Relaxed structures: Li2Au3Sn

Films of Li2Au3Sn with (010) faces were cut to different thicknesses. Each has the bulk's composition, and bare surfaces. Indices refer to the conventional cell of the ordered crystal (C2/m). The in-plane lattice was held at the bulk's, and all atoms relaxed.

The (010) surface of Li2Au3Sn (C2/m), 4.2 Å film, relaxed in PBE (VASP):
12
Lattice="9.1384 -0.0274 0 -1.1762 5.6027 0 0 0 15.0985" pbc="T T F"
Sn 3.981 2.788 6.314
Au 4.569 -0.014 6.451
Li 0.81 1.9 6.484
Li 7.152 3.675 6.484
Au 7.314 0.451 6.778
Au 0.649 5.124 6.778
Au 5.806 2.309 8.32
Au 2.156 3.266 8.32
Li 3.171 0.888 8.614
Au -0.588 2.801 8.648
Li 4.791 4.688 8.614
Sn 0 0 8.784

The (010) surface of Li2Au3Sn (C2/m), 6.3 Å film, relaxed in PBE (VASP):
18
Lattice="9.1384 -0.0274 0 -1.1762 5.6027 0 0 0 17.197" pbc="T T F"
Au 4.569 -0.014 6.349
Li 0.928 1.774 6.438
Li 7.034 3.801 6.438
Sn 3.981 2.788 6.507
Au 7.215 0.808 6.685
Au 0.747 4.767 6.685
Sn 0 0 8.598
Li 3.192 0.605 8.598
Au 5.765 2.461 8.598
Au -0.588 2.801 8.598
Au 2.197 3.114 8.598
Li 4.77 4.97 8.598
Au 7.215 0.808 10.512
Au 0.747 4.767 10.512
Sn 3.981 2.788 10.69
Au 4.569 -0.014 10.848
Li 0.928 1.774 10.759
Li 7.034 3.801 10.759

The (010) surface of Li2Au3Sn (C2/m), 8.4 Å film, relaxed in PBE (VASP):
24
Lattice="9.1384 -0.0274 0 -1.1762 5.6027 0 0 0 19.2955" pbc="T T F"
Au 4.569 -0.014 6.339
Li 1.027 1.84 6.417
Li 6.935 3.735 6.417
Sn 3.981 2.788 6.484
Au 7.226 0.703 6.648
Au 0.736 4.872 6.648
Au -0.588 2.801 8.437
Sn 0 0 8.586
Li 3.139 0.72 8.595
Au 5.778 2.23 8.608
Au 2.185 3.345 8.608
Li 4.824 4.855 8.595
Au 7.342 0.53 10.687
Li 0.842 2.067 10.7
Sn 3.981 2.788 10.709
Li 7.12 3.508 10.7
Au 0.62 5.045 10.687
Au 4.569 -0.014 10.859
Au 5.893 2.057 12.648
Au 2.069 3.518 12.648
Sn 0 0 12.812
Li 2.954 0.947 12.878
Li 5.008 4.628 12.878
Au -0.588 2.801 12.956
